Magnetic moments of Ca2Ni3Ge2 (Pmma)

The starting structure is Materials Project mp-1104825.

VASP relaxed the atoms and the lattice in PBE, with PBE PAW potentials (Ca_pv, Ni_pv, Ge_d), a 520 eV cutoff, Gaussian smearing of 0.1 eV and 3×7×4 k-points along the computed cell's own vectors. The spins are collinear and spin–orbit coupling is left out, so no moment has an orbital part. An atom's moment is the part within a sphere round it, so the atoms' moments needn't add up to the cell's.

Computing times, on virtual CPUs of a shared Intel Xeon server
Method | k-points | Work | Runs | Total CPU time
PBE (VASP) | 3×7×4 | 1 cell of 14 atoms, relaxed | 5 | 6.9 h
A total includes any relaxation, mostly from another method's geometry, and further runs for band edges, spin states, other properties or references, whose cells and meshes can differ.

The PBE formation energy is against the pure elements, each relaxed by the same method, and has no fitted corrections. In a test on known compounds, such values lay typically 0.05 eV per atom from measured enthalpies, and over 0.18 in one case of ten. It doesn't show whether the crystal is stable against other compounds.

The crystal is orthorhombic (Pmma). Its 14-atom cell in extended XYZ format, in Å:
14
Lattice="9.0235 0 0 0 4.0062 0 0 0 7.0175" pbc="T T T"
Ca 2.256 0 5.83
Ca 6.768 0 1.188
Ca 0 2.003 3.509
Ca 4.512 2.003 3.509
Ni 2.256 2.003 1.303
Ni 6.768 2.003 5.715
Ni 0.664 0 1.087
Ni 8.36 0 5.93
Ni 3.848 0 1.087
Ni 5.176 0 5.93
Ge 2.256 0 2.814
Ge 6.768 0 4.204
Ge 0 2.003 0
Ge 4.512 2.003 0

Spin moments in μB, in the same order of atoms:
PBE: 0.00 0.00 0.00 0.00 0.00 0.00 0.00 0.00 0.00 0.00 0.00 0.00 0.00 0.00

Property | Method and value
Net spin moment of the 14-atom cell | PBE gives 0.00 μB
Formation energy | PBE gives −0.507 eV/atom
Volume | PBE gives 18.12 Å³ per atom

In PBE the state given has no atom with a moment of 0.1 μB or more, and no gap or one of under 0.1 eV. Its spins started with sizes of 1.5 μB on Ni. The crystal was first relaxed from a start with parallel spins, and two other patterns of signs were then tried at that geometry. Both ended with much the same moments as the first. An order that wasn't tried may lie lower. The relaxation kept the symmetry of the atoms and their starting spins. Any distortions of under 0.02 Å were then averaged out.

The measured lattice constant b is 4.014 Å (Hlukhyy et al., 2010), while PBE gives 4.006 Å. The measured lattice constant c is 7.019 Å (Hlukhyy et al., 2010), while PBE gives 7.017 Å. The measured lattice constant a is 9.097 Å (Hlukhyy et al., 2010), while PBE gives 9.024 Å.